Sr3HfMn2O9 (P4/mmm)

Sr3HfMn2O9 was built from Sr3HfTi2O9 (P4/mmm; itself made from SrTiO3 by substitution) by replacing Ti by Mn.

VASP relaxed the cell in PBE, with PBE PAW potentials (O, Mn_pv, Sr_sv, Hf_pv), a 520 eV cutoff, Gaussian smearing of 0.1 eV. A copy was also relaxed with the machine-learned potential CHGNet 0.3.0.

Computing times, on virtual CPUs of a shared server
Method | k-points | One run
PBE (VASP) | 8×8×3 | 3.9 min on 12 CPUs
CHGNet 0.3.0 | n/a | under 1 s on 1 CPU
One run is the wall time to compute the 15-atom cell from scratch, at fixed geometry with those k-points, plus any analysis of its bands, orbitals and charges, which differs between methods.

PBE often misses the gap of magnetic compounds like this one. The formation energy's elemental references include antiferromagnetic fcc Mn. Bulk Sr3HfMn2O9 was computed with parallel spins. At its relaxed geometry under PBE, one antiparallel start ends about 50 meV per magnetic atom lower, so the moment, gap and stability given are not the ground state's.

data_Sr3HfMn2O9
_symmetry_space_group_name_H-M 'P4/mmm'
_symmetry_Int_Tables_number 123
_cell_length_a 3.989
_cell_length_b 3.989
_cell_length_c 11.691
_cell_angle_alpha 90
_cell_angle_beta 90
_cell_angle_gamma 90
loop_
_atom_site_label
_atom_site_fract_x
_atom_site_fract_y
_atom_site_fract_z
O1 0.5 0.5 0.1795
O2 0 0.5 0.3382
O3 0.5 0.5 0.5
O4 0 0.5 0
Mn1 0.5 0.5 0.3384
Sr1 0 0 0.1826
Sr2 0 0 0.5
Hf1 0.5 0.5 0

At 0 K, CHGNet 0.3.0 finds it unstable, with imaginary vibration at the zone centre (down to 127i cm⁻¹).

Formation energy (eV/atom): PBE gives −2.603
Spin moment per atom (μB): PBE gives 0.40
Volume per atom (Å³): PBE gives 12.40, CHGNet 0.3.0 gives 12.70

It has no band gap in PBE, and the states at the Fermi level are mainly Mn d and O p.